Relaxed structures: Zr3TiN2

Biaxial strain was applied to Zr3TiN2 in the (010) plane. Positive strain is tensile. Indices refer to the conventional cell of the ordered crystal (Pm). The atoms and the rest of the lattice relaxed, so that the only stress is the imposed one.

Zr3TiN2 (Pm), -2.4% biaxial strain in the (010) plane, relaxed in PBEsol (VASP):
{"group": "Pm", "cell": {"a": 5.151, "b": 3.26, "c": 10.231, "beta": 90.08}, "sites": [["N", "1a", 0.011, 0, 0.0018], ["N", "1a", 0.9622, 0, 0.5006], ["N", "1b", 0.5127, 0.5, 0.739], ["N", "1b", 0.5145, 0.5, 0.2637], ["Ti", "1a", 0.6781, 0, 0.362], ["Ti", "1b", 0.7857, 0.5, 0.5955], ["Zr", "1a", 0.2856, 0, 0.6417], ["Zr", "1a", 0.3136, 0, 0.1495], ["Zr", "1a", 0.7232, 0, 0.845], ["Zr", "1b", 0.1806, 0.5, 0.3945], ["Zr", "1b", 0.2234, 0.5, 0.8969], ["Zr", "1b", 0.8095, 0.5, 0.1098]]}

Zr3TiN2 (Pm), -1.2% biaxial strain in the (010) plane, relaxed in PBEsol (VASP):
{"group": "Pm", "cell": {"a": 5.215, "b": 3.234, "c": 10.357, "beta": 90.08}, "sites": [["N", "1a", 0.0111, 0, 0.0019], ["N", "1a", 0.9623, 0, 0.5005], ["N", "1b", 0.5127, 0.5, 0.7392], ["N", "1b", 0.5142, 0.5, 0.2636], ["Ti", "1a", 0.6773, 0, 0.3619], ["Ti", "1b", 0.7865, 0.5, 0.5955], ["Zr", "1a", 0.2862, 0, 0.6418], ["Zr", "1a", 0.3141, 0, 0.1492], ["Zr", "1a", 0.7225, 0, 0.8452], ["Zr", "1b", 0.1803, 0.5, 0.3945], ["Zr", "1b", 0.2225, 0.5, 0.8968], ["Zr", "1b", 0.8103, 0.5, 0.11]]}

Zr3TiN2 (Pm), +1.2% biaxial strain in the (010) plane, relaxed in PBEsol (VASP):
{"group": "Pm", "cell": {"a": 5.341, "b": 3.192, "c": 10.609, "beta": 90.08}, "sites": [["N", "1a", 0.0114, 0, 0.0019], ["N", "1a", 0.9625, 0, 0.5005], ["N", "1b", 0.5126, 0.5, 0.7395], ["N", "1b", 0.5137, 0.5, 0.2634], ["Ti", "1a", 0.6755, 0, 0.3611], ["Ti", "1b", 0.7886, 0.5, 0.5947], ["Zr", "1a", 0.2882, 0, 0.6423], ["Zr", "1a", 0.315, 0, 0.1495], ["Zr", "1a", 0.7208, 0, 0.8451], ["Zr", "1b", 0.1794, 0.5, 0.3948], ["Zr", "1b", 0.2207, 0.5, 0.8974], ["Zr", "1b", 0.8117, 0.5, 0.1097]]}

Zr3TiN2 (Pm), +2.4% biaxial strain in the (010) plane, relaxed in PBEsol (VASP):
{"group": "Pm", "cell": {"a": 5.405, "b": 3.173, "c": 10.735, "beta": 90.08}, "sites": [["N", "1a", 0.0115, 0, 0.002], ["N", "1a", 0.9627, 0, 0.5006], ["N", "1b", 0.5125, 0.5, 0.7397], ["N", "1b", 0.5134, 0.5, 0.2633], ["Ti", "1a", 0.6743, 0, 0.3604], ["Ti", "1b", 0.7899, 0.5, 0.5939], ["Zr", "1a", 0.2895, 0, 0.643], ["Zr", "1a", 0.3154, 0, 0.1501], ["Zr", "1a", 0.7199, 0, 0.8445], ["Zr", "1b", 0.1787, 0.5, 0.3953], ["Zr", "1b", 0.2198, 0.5, 0.8981], ["Zr", "1b", 0.8125, 0.5, 0.1092]]}

Zr3TiN2 (Pm), +2.4% biaxial strain in the (010) plane, other dimensions held, relaxed in PBEsol (VASP):
{"group": "Pm", "cell": {"a": 5.405, "b": 3.212, "c": 10.735, "beta": 90.08}, "sites": [["N", "1a", 0.0113, 0, 0.0021], ["N", "1a", 0.9631, 0, 0.5004], ["N", "1b", 0.5125, 0.5, 0.7398], ["N", "1b", 0.5132, 0.5, 0.2631], ["Ti", "1a", 0.6752, 0, 0.36], ["Ti", "1b", 0.7902, 0.5, 0.5941], ["Zr", "1a", 0.2895, 0, 0.6431], ["Zr", "1a", 0.3148, 0, 0.1503], ["Zr", "1a", 0.7194, 0, 0.8446], ["Zr", "1b", 0.1795, 0.5, 0.3956], ["Zr", "1b", 0.2194, 0.5, 0.8982], ["Zr", "1b", 0.812, 0.5, 0.1088]]}
